BaSr2Fe2Si4O14 (C2)

This crystal was modelled from BaSr2Mn2Si4O14 (C2) by replacing Mn by Fe.

Method
VASP relaxed the cell in r2SCAN, with PBE PAW potentials (O, Si, Fe, Sr_sv, Ba_sv_GW), a 520 eV cutoff, Gaussian smearing of 0.1 eV. That geometry also served for the hybrid HSE06 (VASP). A copy was also relaxed with PBEsol (VASP).

Computing times, on virtual CPUs of a shared AMD EPYC server
Method | k-points | One run
r2SCAN (VASP) | 5×5×6 | not given
r2SCAN (GPAW) | 5×5×6 | 48 min on 8 CPUs
PBEsol (VASP) | 5×5×6 | not given
HSE06 (VASP) | 3×3×3 | not given
PBEsol+DMFT (w2dynamics) | 6×6×6 | not given
One run is the wall time to compute the 23-atom cell from scratch, at fixed geometry with those k-points, plus any analysis of its bands, orbitals and charges, which differs between methods. DMFT's k-points and times are for primitive cells, which can have fewer atoms, and one run covers its bands and all the iterations of its loop.

The spins were started parallel, and another order may lie lower.

Properties
Property | r2SCAN | HSE06 | PBEsol
Band gap (eV) | 1.04 | 3.18 | 0.06
Formation energy (eV/atom) | −2.895 | n/a | −2.660
Spin moment per atom (μB) | 0.43 | 0.43 | 0.35
Volume per atom (Å³) | 12.77 | n/a | 12.63

In r2SCAN the valence edge is mainly O p and Fe d; the conduction edge is mainly Fe d. Dynamical mean-field theory (PBEsol+DMFT in w2dynamics; U = 7.2 eV and J = 0.82 eV on Fe d; a static U of 8 eV on O p) describes the paramagnet at 600 K. Such results depend on U and J, and a gap is typically 0.6 eV off. The paramagnet is an insulator, whose states are 43% Fe d just below the gap and 95% just above. It has a gap of about 4.0 eV and unscreened d moments of up to 4.7 μB.

Stability
At 0 K, the machine-learned potential MACE-MPA-0 finds no imaginary vibration in a supercell of 46 atoms.

Structure
Monoclinic, C2 (No. 5), with a = 14.588 Å, b = 7.863 Å, c = 5.126 Å, β = 92.2°
O 4c (0.0641, 0.354, 0.194), 4c (0.0619, 0.709, 0.232), 4c (0.0959, 0.145, 0.634), 4c (0.4031, 0.019, 0.310), 4c (0.3381, 0.333, 0.369), 4c (0.1833, 0.032, 0.204), 4c (0.2737, 0.088, 0.659)
Si 4c (0.3710, 0.155, 0.526), 4c (0.1746, 0.029, 0.512)
Fe 2a (0, 0.532, 0), 2b (0, 0.320, 1/2)
Sr 4c (0.2944, 0.822, 0.018)
Ba 2a (0, 0.996, 0)